Relaxed structures: Co3CuNi4

Biaxial strain was applied to Co3CuNi4 in the (001) plane. Positive strain is tensile. Indices refer to the conventional cell of the ordered crystal (Cm). The atoms and the rest of the lattice relaxed, so that the only stress is the imposed one.

Co3CuNi4 (Cm), spin-polarized, relaxed in r2SCAN:
{"group": "Cm", "cell": {"a": 16.228, "b": 2.448, "c": 4.345, "beta": 96.16}, "sites": [["Co", "2a", 0.1259, 0.5, 0.8745], ["Co", "2a", 0.2519, 0, 0.7572], ["Co", "2a", 0.3733, 0, 0.1237], ["Cu", "2a", 0.1244, 0, 0.3742], ["Ni", "2a", 0.2511, 0.5, 0.2555], ["Ni", "2a", 0.3753, 0.5, 0.6254], ["Ni", "2a", 0.4989, 0, 0.4968], ["Ni", "2a", 0.4993, 0.5, 0.9928]]}

Co3CuNi4 (Cm), -3% biaxial strain in the (001) plane, spin-polarized, relaxed in r2SCAN:
{"group": "Cm", "cell": {"a": 15.745, "b": 2.375, "c": 4.449, "beta": 97.01}, "sites": [["Co", "2a", 0.1262, 0.5, 0.876], ["Co", "2a", 0.2483, 0.5, 0.2452], ["Co", "2a", 0.3742, 0, 0.124], ["Cu", "2a", 0.3756, 0.5, 0.6249], ["Ni", "2a", 0.0005, 0, 0.0069], ["Ni", "2a", 0.0012, 0.5, 0.5016], ["Ni", "2a", 0.1249, 0, 0.3754], ["Ni", "2a", 0.2491, 0, 0.7459]]}

Co3CuNi4 (Cm), -3% biaxial strain in the (001) plane, spin-polarized, relaxed in PBEsol:
{"group": "Cm", "cell": {"a": 15.644, "b": 2.369, "c": 4.389, "beta": 96.4}, "sites": [["Co", "2a", 0.1256, 0.5, 0.8729], ["Co", "2a", 0.2508, 0, 0.7586], ["Co", "2a", 0.3741, 0, 0.1227], ["Cu", "2a", 0.1248, 0, 0.3732], ["Ni", "2a", 0.2514, 0.5, 0.2513], ["Ni", "2a", 0.3745, 0.5, 0.6247], ["Ni", "2a", 0.4991, 0, 0.5006], ["Ni", "2a", 0.4996, 0.5, 0.9959]]}

Co3CuNi4 (Cm), -1.5% biaxial strain in the (001) plane, spin-polarized, relaxed in r2SCAN:
{"group": "Cm", "cell": {"a": 15.987, "b": 2.411, "c": 4.393, "beta": 96.54}, "sites": [["Co", "2a", 0.1258, 0.5, 0.8753], ["Co", "2a", 0.2518, 0, 0.756], ["Co", "2a", 0.3736, 0, 0.1237], ["Cu", "2a", 0.1244, 0, 0.3747], ["Ni", "2a", 0.251, 0.5, 0.2548], ["Ni", "2a", 0.3752, 0.5, 0.6249], ["Ni", "2a", 0.4988, 0, 0.4976], ["Ni", "2a", 0.4994, 0.5, 0.9929]]}

Co3CuNi4 (Cm), -1.5% biaxial strain in the (001) plane, spin-polarized, relaxed in PBEsol:
{"group": "Cm", "cell": {"a": 15.886, "b": 2.405, "c": 4.335, "beta": 95.92}, "sites": [["Co", "2a", 0.1258, 0.5, 0.8725], ["Co", "2a", 0.2508, 0, 0.7589], ["Co", "2a", 0.3739, 0, 0.1225], ["Cu", "2a", 0.1247, 0, 0.3727], ["Ni", "2a", 0.2516, 0.5, 0.2521], ["Ni", "2a", 0.3746, 0.5, 0.6249], ["Ni", "2a", 0.4991, 0, 0.5003], ["Ni", "2a", 0.4994, 0.5, 0.996]]}

Co3CuNi4 (Cm), +1.5% biaxial strain in the (001) plane, spin-polarized, relaxed in r2SCAN:
{"group": "Cm", "cell": {"a": 16.473, "b": 2.485, "c": 4.301, "beta": 95.81}, "sites": [["Co", "2a", 0.1259, 0.5, 0.8734], ["Co", "2a", 0.2519, 0, 0.7583], ["Co", "2a", 0.373, 0, 0.1238], ["Cu", "2a", 0.1243, 0, 0.3734], ["Ni", "2a", 0.2512, 0.5, 0.2563], ["Ni", "2a", 0.3755, 0.5, 0.6261], ["Ni", "2a", 0.4989, 0, 0.4961], ["Ni", "2a", 0.4992, 0.5, 0.9926]]}

Co3CuNi4 (Cm), +1.5% biaxial strain in the (001) plane, spin-polarized, relaxed in PBEsol:
{"group": "Cm", "cell": {"a": 16.37, "b": 2.479, "c": 4.243, "beta": 95.24}, "sites": [["Co", "2a", 0.1263, 0.5, 0.8713], ["Co", "2a", 0.2506, 0, 0.7591], ["Co", "2a", 0.3733, 0, 0.1226], ["Cu", "2a", 0.1247, 0, 0.3713], ["Ni", "2a", 0.252, 0.5, 0.2533], ["Ni", "2a", 0.3749, 0.5, 0.6255], ["Ni", "2a", 0.4991, 0.5, 0.9966], ["Ni", "2a", 0.4992, 0, 0.5002]]}

Co3CuNi4 (Cm), +3% biaxial strain in the (001) plane, spin-polarized, relaxed in r2SCAN:
{"group": "Cm", "cell": {"a": 16.716, "b": 2.522, "c": 4.258, "beta": 95.45}, "sites": [["Co", "2a", 0.1273, 0.5, 0.8756], ["Co", "2a", 0.2483, 0.5, 0.2395], ["Co", "2a", 0.3741, 0, 0.1285], ["Cu", "2a", 0.3757, 0.5, 0.6283], ["Ni", "2a", 0.0008, 0, 0.0081], ["Ni", "2a", 0.0011, 0.5, 0.505], ["Ni", "2a", 0.1241, 0, 0.373], ["Ni", "2a", 0.2486, 0, 0.742]]}

Co3CuNi4 (Cm), +3% biaxial strain in the (001) plane, spin-polarized, relaxed in PBEsol:
{"group": "Cm", "cell": {"a": 16.613, "b": 2.515, "c": 4.201, "beta": 94.99}, "sites": [["Co", "2a", 0.1267, 0.5, 0.8704], ["Co", "2a", 0.2504, 0, 0.7591], ["Co", "2a", 0.373, 0, 0.1229], ["Cu", "2a", 0.1246, 0, 0.3702], ["Ni", "2a", 0.2522, 0.5, 0.2538], ["Ni", "2a", 0.3751, 0.5, 0.626], ["Ni", "2a", 0.4988, 0.5, 0.9972], ["Ni", "2a", 0.4993, 0, 0.5005]]}

Co3CuNi4 (Cm), +3% biaxial strain in the (001) plane, other dimensions held, spin-polarized, relaxed in r2SCAN:
{"group": "Cm", "cell": {"a": 16.717, "b": 2.522, "c": 4.347, "beta": 96.31}, "sites": [["Co", "2a", 0.1271, 0.5, 0.8758], ["Co", "2a", 0.2477, 0.5, 0.2423], ["Co", "2a", 0.3741, 0, 0.1262], ["Cu", "2a", 0.3757, 0.5, 0.6264], ["Ni", "2a", 0.0008, 0, 0.0078], ["Ni", "2a", 0.0014, 0.5, 0.5041], ["Ni", "2a", 0.1245, 0, 0.3732], ["Ni", "2a", 0.2487, 0, 0.7442]]}

Co3CuNi4 (Cm), +3% biaxial strain in the (001) plane, other dimensions held, spin-polarized, relaxed in PBEsol:
{"group": "Cm", "cell": {"a": 16.612, "b": 2.515, "c": 4.287, "beta": 95.69}, "sites": [["Co", "2a", 0.1265, 0.5, 0.8707], ["Co", "2a", 0.2507, 0, 0.759], ["Co", "2a", 0.373, 0, 0.1229], ["Cu", "2a", 0.1246, 0, 0.3707], ["Ni", "2a", 0.2522, 0.5, 0.2523], ["Ni", "2a", 0.3749, 0.5, 0.6261], ["Ni", "2a", 0.4989, 0.5, 0.9971], ["Ni", "2a", 0.4991, 0, 0.5011]]}
